Relaxed structures: Mg14SiSb

One point defect at a time was put into Mg14SiSb: Mg vacancy (next to 12 Mg); N interstitial; O interstitial. The perfect cell has 32 atoms. Its lattice was held, and the atoms relaxed.

Mg14SiSb (P-6m2), relaxed in r2SCAN (VASP):
{"group": "P-6m2", "cell": {"a": 6.246, "c": 10.267}, "sites": [["Mg", "2i", "2/3", "1/3", 0.2506], ["Mg", "3j", 0.5017, 0.0033, 0], ["Mg", "3k", 0.0006, 0.5003, 0.5], ["Mg", "6n", 0.1655, 0.331, 0.2413], ["Sb", "1b", 0, 0, 0.5], ["Si", "1a", 0, 0, 0]]}

Mg14SiSb (P-6m2), relaxed in PBEsol (VASP):
{"group": "P-6m2", "cell": {"a": 6.246, "c": 10.271}, "sites": [["Mg", "2i", "2/3", "1/3", 0.2509], ["Mg", "3j", 0.5018, 0.0036, 0], ["Mg", "3k", 0.0008, 0.5004, 0.5], ["Mg", "6n", 0.1652, 0.3304, 0.2412], ["Sb", "1b", 0, 0, 0.5], ["Si", "1a", 0, 0, 0]]}

A neutral Mg vacancy (next to 12 Mg) in Mg14SiSb (P-6m2), 32-atom cell, relaxed in r2SCAN (VASP):
{"group": "P3m1", "cell": {"a": 6.246, "c": 20.534}, "sites": [["Mg", "1c", "2/3", "1/3", 0.3718], ["Mg", "1c", "2/3", "1/3", 0.6254], ["Mg", "1c", "2/3", "1/3", 0.8774], ["Mg", "3d", 0.0009, 0.5005, 0.7511], ["Mg", "3d", 0.1652, 0.3303, 0.3776], ["Mg", "3d", 0.1652, 0.3304, 0.6206], ["Mg", "3d", 0.1655, 0.331, 0.8813], ["Mg", "3d", 0.1664, 0.3328, 0.1205], ["Mg", "3d", 0.5007, 0.0014, 0.2474], ["Mg", "3d", 0.5013, 0.0027, 0.499], ["Mg", "3d", 0.5029, 0.0058, 0.0024], ["Sb", "1a", 0, 0, 0.2437], ["Sb", "1a", 0, 0, 0.7515], ["Si", "1a", 0, 0, 0.0066], ["Si", "1a", 0, 0, 0.499]]}

A neutral Mg vacancy (next to 12 Mg) in Mg14SiSb (P-6m2), 32-atom cell, relaxed in PBEsol (VASP):
{"group": "P3m1", "cell": {"a": 6.246, "c": 20.542}, "sites": [["Mg", "1c", "2/3", "1/3", 0.3714], ["Mg", "1c", "2/3", "1/3", 0.6255], ["Mg", "1c", "2/3", "1/3", 0.8773], ["Mg", "3d", 0.001, 0.5005, 0.7511], ["Mg", "3d", 0.1649, 0.3298, 0.6206], ["Mg", "3d", 0.165, 0.3299, 0.3776], ["Mg", "3d", 0.1653, 0.3305, 0.8816], ["Mg", "3d", 0.1657, 0.3314, 0.1205], ["Mg", "3d", 0.5009, 0.0018, 0.2469], ["Mg", "3d", 0.5015, 0.003, 0.499], ["Mg", "3d", 0.5032, 0.0065, 0.0027], ["Sb", "1a", 0, 0, 0.2448], ["Sb", "1a", 0, 0, 0.7519], ["Si", "1a", 0, 0, 0.0053], ["Si", "1a", 0, 0, 0.499]]}

A neutral N interstitial in Mg14SiSb (P-6m2), 32-atom cell, relaxed in r2SCAN (VASP):
{"group": "P3m1", "cell": {"a": 6.246, "c": 20.534}, "sites": [["Mg", "1c", "2/3", "1/3", 0.1193], ["Mg", "1c", "2/3", "1/3", 0.3722], ["Mg", "1c", "2/3", "1/3", 0.6256], ["Mg", "1c", "2/3", "1/3", 0.8753], ["Mg", "3d", 0.0005, 0.5003, 0.7507], ["Mg", "3d", 0.0073, 0.5037, 0.2468], ["Mg", "3d", 0.1655, 0.3311, 0.6209], ["Mg", "3d", 0.1657, 0.3314, 0.8793], ["Mg", "3d", 0.1661, 0.3321, 0.3796], ["Mg", "3d", 0.1722, 0.3444, 0.1255], ["Mg", "3d", 0.5005, 0.001, 0], ["Mg", "3d", 0.502, 0.004, 0.4999], ["N", "1b", "1/3", "2/3", 0.1897], ["Sb", "1a", 0, 0, 0.2547], ["Sb", "1a", 0, 0, 0.7506], ["Si", "1a", 0, 0, 0.4975], ["Si", "1a", 0, 0, 0.9918]]}

A neutral N interstitial in Mg14SiSb (P-6m2), 32-atom cell, relaxed in PBEsol (VASP):
{"group": "P3m1", "cell": {"a": 6.246, "c": 20.542}, "sites": [["Mg", "1c", "2/3", "1/3", 0.1196], ["Mg", "1c", "2/3", "1/3", 0.3719], ["Mg", "1c", "2/3", "1/3", 0.6257], ["Mg", "1c", "2/3", "1/3", 0.8753], ["Mg", "3d", 0.0007, 0.5004, 0.7507], ["Mg", "3d", 0.0065, 0.5033, 0.2469], ["Mg", "3d", 0.1652, 0.3305, 0.6208], ["Mg", "3d", 0.1655, 0.3309, 0.8795], ["Mg", "3d", 0.1659, 0.3317, 0.3794], ["Mg", "3d", 0.1713, 0.3426, 0.1252], ["Mg", "3d", 0.5006, 0.0012, 0.0002], ["Mg", "3d", 0.5021, 0.0041, 0.4998], ["N", "1b", "1/3", "2/3", 0.1894], ["Sb", "1a", 0, 0, 0.254], ["Sb", "1a", 0, 0, 0.7509], ["Si", "1a", 0, 0, 0.4972], ["Si", "1a", 0, 0, 0.9931]]}

A neutral O interstitial in Mg14SiSb (P-6m2), 32-atom cell, relaxed in r2SCAN (VASP):
33
Lattice="6.2456 0 0 -3.1228 5.4089 0 0 0 20.5337" pbc="T T T"
Mg 0 1.775 2.391
Mg -1.564 4.508 2.433
Mg 1.564 4.508 2.433
Mg 3.123 1.784 2.515
Mg -1.559 2.717 4.994
Mg 1.559 2.717 4.994
Sb 0 0.025 5.086
Mg 3.123 0.011 5.156
O 3.123 0.024 7.141
Mg 3.123 1.903 7.608
Mg 0 1.859 7.675
Mg -1.611 4.521 7.719
Mg 1.611 4.521 7.719
Si 0 0.043 10.025
Mg 1.576 2.709 10.187
Mg 4.669 2.709 10.187
Mg 3.123 0.03 10.299
Mg 0 1.752 12.65
Mg -1.57 4.481 12.726
Mg 1.57 4.481 12.726
Mg 3.123 1.787 12.797
Sb 3.123 5.391 15.343
Mg 1.555 2.68 15.353
Mg 4.69 2.68 15.353
Mg 0 5.385 15.368
Mg 3.123 1.789 17.913
Mg 0 1.776 18.006
Mg -1.573 4.498 18.007
Mg 1.573 4.498 18.007
Mg 3.123 0.008 20.483
Mg 1.58 2.693 20.479
Mg 4.666 2.693 20.479
Si 3.123 5.386 20.488

A neutral O interstitial in Mg14SiSb (P-6m2), 32-atom cell, relaxed in PBEsol (VASP):
33
Lattice="6.2462 0 0 -3.1231 5.4094 0 0 0 20.5418" pbc="T T T"
Mg 0 1.769 2.39
Mg -1.567 4.507 2.428
Mg 1.567 4.507 2.428
Mg 3.123 1.781 2.52
Mg -1.559 2.72 5.003
Mg 1.559 2.72 5.003
Sb 0 0.027 5.083
Mg 3.123 0.011 5.148
O 3.123 0.02 7.144
Mg 3.123 1.909 7.615
Mg 0 1.853 7.683
Mg -1.622 4.524 7.729
Mg 1.622 4.524 7.729
Si 0 0.039 10.056
Mg 1.576 2.706 10.197
Mg 4.67 2.706 10.197
Mg 3.123 0.031 10.291
Mg 0 1.753 12.661
Mg -1.574 4.486 12.723
Mg 1.574 4.486 12.723
Mg 3.123 1.788 12.803
Sb 3.123 5.393 15.344
Mg 1.556 2.683 15.357
Mg 4.69 2.683 15.357
Mg 0 5.387 15.37
Mg 3.123 1.79 17.915
Mg 0 1.773 18.013
Mg -1.576 4.499 18.013
Mg 1.576 4.499 18.013
Mg 3.123 0.008 20.488
Mg 1.581 2.69 20.484
Mg 4.665 2.69 20.484
Si 3.123 5.385 20.492
